Relaxed structures: PdNiGe2

In PdNiGe2, every Ge atom was replaced by Si or Sn. Each began in the structure of PdNiGe2, and the atoms and the lattice relaxed within its symmetry.

PdNiSn2 (Pmn21), relaxed in PBEsol (VASP):
{"group": "Pmn2_1", "cell": {"a": 3.873, "b": 6.008, "c": 6.085}, "sites": [["Ni", "2a", 0, 0.257, 0.6848], ["Pd", "2a", 0, 0.7681, 0.8176], ["Sn", "2a", 0, 0.4465, 0.1006], ["Sn", "2a", 0, 0.9305, 0.397]]}
